Relaxed structures: Sc4AgZn2Al

One point defect at a time was put into Sc4AgZn2Al: Al vacancy; Sc-on-Al antisite; Zn vacancy. The perfect cell has 32 atoms. Its lattice was held, and the atoms relaxed.

Sc4AgZn2Al (R-3m), relaxed in PBEsol:
{"group": "R-3m", "cell": {"a": 4.72, "c": 23.147}, "sites": [["Ag", "3a", 0, 0, 0], ["Al", "3b", 0, 0, 0.5], ["Sc", "6c", 0, 0, 0.1247], ["Sc", "6c", 0, 0, 0.3749], ["Zn", "6c", 0, 0, 0.2481]]}

Sc4AgZn2Al (R-3m), relaxed in r2SCAN+D3(BJ)-ATM:
{"group": "R-3m", "cell": {"a": 4.741, "c": 23.238}, "sites": [["Ag", "3a", 0, 0, 0], ["Al", "3b", 0, 0, 0.5], ["Sc", "6c", 0, 0, 0.1245], ["Sc", "6c", 0, 0, 0.3747], ["Zn", "6c", 0, 0, 0.2482]]}

A neutral Al vacancy in Sc4AgZn2Al (R-3m), 32-atom cell, relaxed in r2SCAN:
{"group": "R-3m", "cell": {"a": 9.526, "c": 23.344}, "sites": [["Ag", "3b", 0, 0, 0.5], ["Ag", "9d", 0, 0.5, 0.5], ["Al", "9e", 0, 0.5, 0], ["Sc", "6c", 0, 0, 0.1213], ["Sc", "6c", 0, 0, 0.3747], ["Sc", "18h", 0.0025, 0.5013, 0.875], ["Sc", "18h", 0.0125, 0.5063, 0.6262], ["Zn", "6c", 0, 0, 0.2526], ["Zn", "18h", 0.003, 0.5015, 0.251]]}

A neutral Al vacancy in Sc4AgZn2Al (R-3m), 32-atom cell, relaxed in PBEsol:
{"group": "R-3m", "cell": {"a": 9.44, "c": 23.147}, "sites": [["Ag", "3b", 0, 0, 0.5], ["Ag", "9d", 0, 0.5, 0.5], ["Al", "9e", 0, 0.5, 0], ["Sc", "6c", 0, 0, 0.1213], ["Sc", "6c", 0, 0, 0.3744], ["Sc", "18h", 0.003, 0.5015, 0.8752], ["Sc", "18h", 0.0123, 0.5061, 0.6263], ["Zn", "6c", 0, 0, 0.2529], ["Zn", "18h", 0.0045, 0.5022, 0.2508]]}

A neutral Sc-on-Al antisite in Sc4AgZn2Al (R-3m), 32-atom cell, relaxed in r2SCAN:
{"group": "R-3m", "cell": {"a": 9.526, "c": 23.344}, "sites": [["Ag", "3b", 0, 0, 0.5], ["Ag", "9d", 0, 0.5, 0.5], ["Al", "9e", 0, 0.5, 0], ["Sc", "3a", 0, 0, 0], ["Sc", "6c", 0, 0, 0.1298], ["Sc", "6c", 0, 0, 0.3772], ["Sc", "18h", 0.0056, 0.5028, 0.1253], ["Sc", "18h", 0.0102, 0.5051, 0.3773], ["Zn", "6c", 0, 0, 0.2523], ["Zn", "18h", 0.0121, 0.5061, 0.7446]]}

A neutral Sc-on-Al antisite in Sc4AgZn2Al (R-3m), 32-atom cell, relaxed in PBEsol:
{"group": "R-3m", "cell": {"a": 9.44, "c": 23.147}, "sites": [["Ag", "3b", 0, 0, 0.5], ["Ag", "9d", 0, 0.5, 0.5], ["Al", "9e", 0, 0.5, 0], ["Sc", "3a", 0, 0, 0], ["Sc", "6c", 0, 0, 0.1287], ["Sc", "6c", 0, 0, 0.3767], ["Sc", "18h", 0.0047, 0.5023, 0.125], ["Sc", "18h", 0.0085, 0.5042, 0.377], ["Zn", "6c", 0, 0, 0.2525], ["Zn", "18h", 0.0101, 0.505, 0.745]]}

A neutral Zn vacancy in Sc4AgZn2Al (R-3m), 32-atom cell, relaxed in r2SCAN:
{"group": "R3m", "cell": {"a": 9.526, "c": 23.344}, "sites": [["Ag", "3a", 0, 0, 0.9997], ["Ag", "9b", 0.006, 0.503, 0.9982], ["Al", "3a", 0, 0, 0.4995], ["Al", "9b", 0.1674, 0.3348, 0.8333], ["Sc", "3a", 0, 0, 0.1244], ["Sc", "3a", 0, 0, 0.3754], ["Sc", "3a", 0, 0, 0.626], ["Sc", "3a", 0, 0, 0.8711], ["Sc", "9b", 0.0021, 0.501, 0.6257], ["Sc", "9b", 0.0049, 0.5024, 0.3757], ["Sc", "9b", 0.1669, 0.3337, 0.209], ["Sc", "9b", 0.1706, 0.3412, 0.4572], ["Zn", "3a", 0, 0, 0.2523], ["Zn", "9b", 0.0008, 0.5004, 0.7528], ["Zn", "9b", 0.1674, 0.3348, 0.5813]]}

A neutral Zn vacancy in Sc4AgZn2Al (R-3m), 32-atom cell, relaxed in PBEsol:
{"group": "R3m", "cell": {"a": 9.44, "c": 23.147}, "sites": [["Ag", "3a", 0, 0, 0.9998], ["Ag", "9b", 0.0067, 0.5034, 0.998], ["Al", "3a", 0, 0, 0.4994], ["Al", "9b", 0.1678, 0.3357, 0.8336], ["Sc", "3a", 0, 0, 0.1243], ["Sc", "3a", 0, 0, 0.3755], ["Sc", "3a", 0, 0, 0.6261], ["Sc", "3a", 0, 0, 0.8708], ["Sc", "9b", 0.0025, 0.5012, 0.6257], ["Sc", "9b", 0.0056, 0.5028, 0.3761], ["Sc", "9b", 0.1672, 0.3344, 0.2088], ["Sc", "9b", 0.171, 0.342, 0.4573], ["Zn", "3a", 0, 0, 0.2513], ["Zn", "9b", 0.0005, 0.5003, 0.753], ["Zn", "9b", 0.1673, 0.3347, 0.5812]]}

A neutral Zn vacancy in Sc4AgZn2Al (R-3m), 32-atom cell, relaxed in r2SCAN+D3(BJ)-ATM:
{"group": "R3m", "cell": {"a": 9.482, "c": 23.238}, "sites": [["Ag", "3a", 0, 0, 0.9997], ["Ag", "9b", 0.0062, 0.5031, 0.9981], ["Al", "3a", 0, 0, 0.4995], ["Al", "9b", 0.1676, 0.3351, 0.8334], ["Sc", "3a", 0, 0, 0.1243], ["Sc", "3a", 0, 0, 0.3754], ["Sc", "3a", 0, 0, 0.6261], ["Sc", "3a", 0, 0, 0.8708], ["Sc", "9b", 0.0023, 0.5011, 0.6258], ["Sc", "9b", 0.0055, 0.5027, 0.3758], ["Sc", "9b", 0.167, 0.334, 0.2089], ["Sc", "9b", 0.1709, 0.3418, 0.4571], ["Zn", "3a", 0, 0, 0.2521], ["Zn", "9b", 0.0007, 0.5003, 0.7529], ["Zn", "9b", 0.1674, 0.3349, 0.5813]]}
